RbNiInF6 (Imma)

The starting structure is that of KNiCrF6 (Imma), with K replaced by Rb, and Cr replaced by In.

VASP relaxed the atoms and the lattice in PBE+U, with PBE PAW potentials (F, Ni_pv, Rb_sv, In_d), a 520 eV cutoff, Gaussian smearing of 0.05 eV, U = 6.2 eV on Ni d and 4×4×4 k-points along the computed cell's own vectors. r2SCAN was run once at that geometry, with no U, from the same starting spins. The spins are collinear and spin–orbit coupling is left out, so no moment has an orbital part. An atom's moment is the part within a sphere round it, so the atoms' moments needn't add up to the cell's. In a test, such moments on V to Ni lay typically 0.2 to 0.4 μB from measured ordered moments. In a test, a search of spin orders like the one below ended with antiparallel spins for three in four known antiferromagnets, and with parallel ones for seven in eight ferromagnets.

Computing times, on virtual CPUs of a shared server
Method | k-points | Work | Runs | Total CPU time
PBE+U (VASP) | 4×4×4 | 1 cell of 18 atoms, relaxed | 5 | 5.4 h
r2SCAN (VASP) | 4×4×4 | 1 cell of 18 atoms, fixed geometry | 1 | 2.3 h
A total includes any relaxation, mostly from another method's geometry, and further runs for band edges, spin states, other properties or references, whose cells and meshes can differ.

A machine-learned potential finds that the relaxed structure, once disturbed, distorts and gains about 7 meV per atom or more. The PBE+U formation energy is against the pure elements, each relaxed by the same method but with no U on Ni. It includes the fitted corrections of Wang et al. (2021) that the Materials Project uses: −0.462 eV for each F and −2.541 eV for each Ni. In a test on known compounds, such values lay typically 0.05 eV per atom from measured enthalpies, and over 0.18 in one case of ten. It doesn't show whether the crystal is stable against other compounds.

Property | Method and value
Net spin moment of the 18-atom cell | PBE+U gives 0.00 μB, r2SCAN gives 0.00 μB
Formation energy | PBE+U gives −2.751 eV/atom
Volume | PBE+U gives 17.40 Å³ per atom

In PBE+U the state given has antiparallel spins that cancel, and a gap at the computed k-points. Its spins started with sizes of 3 μB on Ni. The crystal was first relaxed from a start with parallel spins, and one other pattern of signs was then tried at that geometry. That lay 9 meV per atom of Ni below the first state, so it was relaxed in its turn and is the one given. The first had parallel spins, with a net moment of 4.00 μB for this cell. So small a difference leaves the true order open. The relaxation kept the symmetry of the atoms and their starting spins. Any distortions of under 0.02 Å were then averaged out.

The crystal is orthorhombic (Imma). Its 18-atom cell in JSON:
{"lattice_angstrom": [[-3.7379, 3.9072, 5.3609], [3.7379, -3.9072, 5.3609], [3.7379, 3.9072, -5.3609]], "species": ["F", "F", "F", "F", "F", "F", "F", "F", "F", "F", "F", "F", "Ni", "Ni", "Rb", "Rb", "In", "In"], "fractional": [[0.8326, 0.5826, 0.25], [0.442, 0.192, 0.25], [0.8177, 0.1702, 0.2281], [0.4421, 0.5896, 0.2719], [0.8177, 0.5896, 0.6475], [0.4421, 0.1702, 0.8525], [0.1674, 0.4174, 0.75], [0.5581, 0.8081, 0.75], [0.1823, 0.8298, 0.7719], [0.5579, 0.4104, 0.7281], [0.1823, 0.4104, 0.3525], [0.5579, 0.8298, 0.1475], [0.5, 0.5, 0.5], [0.5, 0.0, 0.0], [0.8286, 0.0786, 0.75], [0.1714, 0.9214, 0.25], [0.5, 0.5, 0.0], [0.0, 0.5, 0.5]]}

Spin moments in μB, in the same order of atoms:
PBE+U: 0.00 0.00 −0.02 0.02 0.02 −0.02 0.00 0.00 −0.02 0.02 0.02 −0.02 1.84 −1.84 0.00 0.00 0.00 0.00
r2SCAN: 0.00 0.00 −0.03 0.03 0.03 −0.03 0.00 0.00 −0.03 0.03 0.03 −0.03 1.76 −1.76 0.00 0.00 0.00 0.00